Relaxed structures: HgLiTe

Films of HgLiTe with (100) faces were cut to different thicknesses. Each has the bulk's composition, and bare surfaces. The in-plane lattice was held at the bulk's, and all atoms relaxed.

HgLiTe (Pnma), relaxed in PBE (SIESTA):
{"group": "Pnma", "cell": {"a": 7.939, "b": 4.583, "c": 7.986}, "sites": [["Hg", "4c", 0.02, 0.25, 0.7795], ["Li", "4c", 0.1117, 0.25, 0.4218], ["Te", "4c", 0.244, 0.25, 0.0921]]}

The (100) surface of HgLiTe (Pnma), 7.8 Å film, relaxed in PBEsol (GPAW) (doubtful: the cells may differ in a second way, such as a distortion that only some of them made, so their differences needn't come from the stated change):
12
Lattice="4.4736 0 0 0 7.9701 0 0 0 20.6804" pbc="T T F"
Li 3.355 4.177 7.099
Hg 1.118 6.318 7.128
Te 1.118 2.195 7.152
Hg 3.355 1.712 8.992
Li 1.118 3.867 9.415
Te 3.355 5.64 9.521
Te 1.118 1.655 11.16
Li 3.355 7.852 11.265
Hg 1.118 5.697 11.689
Te 3.355 6.18 13.529
Li 1.118 0.192 13.581
Hg 3.355 2.333 13.552

The (100) surface of HgLiTe (Pnma), 7.8 Å film, relaxed in PBE (SIESTA) (doubtful: the cells may differ in a second way, such as a distortion that only some of them made, so their differences needn't come from the stated change):
12
Lattice="4.5835 0 0 0 7.9838 0 0 0 20.6804" pbc="T T F"
Hg 1.146 6.062 6.905
Li 3.438 4.234 7.009
Te 1.146 2.172 7.138
Hg 3.438 1.814 9.04
Li 1.146 3.941 9.345
Te 3.438 5.729 9.463
Te 1.146 1.737 11.218
Li 3.438 7.933 11.335
Hg 1.146 5.805 11.641
Te 3.438 6.164 13.543
Li 1.146 0.242 13.671
Hg 3.438 2.07 13.775

The (100) surface of HgLiTe (Pnma), 11.8 Å film, relaxed in PBEsol (GPAW) (doubtful: the cells may differ in a second way, such as a distortion that only some of them made, so their differences needn't come from the stated change):
18
Lattice="4.4736 0 0 0 7.9701 0 0 0 24.6053" pbc="T T F"
Te 1.118 2.779 6.295
Hg 3.355 0.938 6.915
Li 3.355 4.502 6.883
Hg 1.118 7.002 7.331
Li 1.118 3.718 8.846
Te 3.355 5.019 9.66
Te 1.118 0.699 10.396
Hg 3.355 2.412 10.444
Li 3.355 7.074 11.442
Li 1.118 0.896 13.163
Hg 1.118 5.559 14.161
Te 3.355 7.271 14.21
Te 1.118 2.952 14.945
Li 3.355 4.253 15.759
Hg 3.355 0.968 17.274
Li 1.118 3.468 17.722
Hg 1.118 7.033 17.69
Te 3.355 5.191 18.31

The (100) surface of HgLiTe (Pnma), 11.8 Å film, relaxed in PBE (SIESTA) (doubtful: the cells may differ in a second way, such as a distortion that only some of them made, so their differences needn't come from the stated change):
18
Lattice="4.5835 0 0 0 7.9838 0 0 0 24.6053" pbc="T T F"
Te 1.146 2.642 6.344
Hg 3.438 0.74 6.793
Li 3.438 4.923 6.914
Hg 1.146 6.81 7.034
Li 1.146 3.726 8.849
Te 3.438 4.879 9.766
Hg 3.438 2.136 10.249
Te 1.146 0.383 10.287
Li 3.438 6.941 11.625
Li 1.146 1.043 12.98
Te 3.438 7.601 14.318
Hg 1.146 5.848 14.356
Te 1.146 3.104 14.839
Li 3.438 4.258 15.757
Hg 3.438 1.174 17.572
Li 1.146 3.061 17.692
Hg 1.146 7.244 17.813
Te 3.438 5.342 18.261

The (100) surface of HgLiTe (Pnma), 15.7 Å film, relaxed in PBEsol (GPAW) (doubtful: the cells may differ in a second way, such as a distortion that only some of them made, so their differences needn't come from the stated change):
24
Lattice="4.4736 0 0 0 7.9701 0 0 0 28.5303" pbc="T T F"
Te 1.118 2.708 6.793
Li 3.355 4.408 7.433
Hg 3.355 0.922 7.542
Hg 1.118 6.969 8.129
Li 1.118 3.491 9.433
Te 3.355 5.039 10.213
Te 1.118 1.034 10.68
Li 3.355 7.493 11.447
Hg 3.355 2.655 11.921
Hg 1.118 5.593 12.459
Li 1.118 0.477 13.396
Te 1.118 3.046 14.237
Te 3.355 7.031 14.293
Li 3.355 4.462 15.135
Hg 3.355 1.608 16.071
Hg 1.118 6.64 16.609
Li 1.118 3.508 17.083
Te 3.355 5.019 17.85
Te 1.118 1.054 18.317
Li 3.355 7.477 19.097
Hg 3.355 2.984 20.401
Hg 1.118 4.907 20.988
Li 1.118 0.423 21.098
Te 3.355 6.693 21.737

The (100) surface of HgLiTe (Pnma), 15.7 Å film, relaxed in PBE (SIESTA) (doubtful: the cells may differ in a second way, such as a distortion that only some of them made, so their differences needn't come from the stated change):
24
Lattice="4.5835 0 0 0 7.9838 0 0 0 28.5303" pbc="T T F"
Te 1.146 2.749 6.723
Hg 3.438 0.854 7.404
Li 3.438 4.749 7.356
Hg 1.146 6.886 7.782
Li 1.146 3.492 9.359
Te 3.438 4.959 10.237
Te 1.146 0.947 10.581
Li 3.438 7.451 11.448
Hg 3.438 2.506 11.922
Hg 1.146 5.682 12.374
Li 1.146 0.506 13.364
Te 1.146 3.131 14.193
Te 3.438 7.123 14.337
Li 3.438 4.497 15.166
Hg 3.438 1.69 16.157
Hg 1.146 6.498 16.608
Li 1.146 3.46 17.082
Te 3.438 4.939 17.949
Te 1.146 0.967 18.293
Li 3.438 7.484 19.171
Hg 3.438 2.894 20.748
Hg 1.146 4.846 21.126
Li 1.146 0.757 21.174
Te 3.438 6.741 21.807
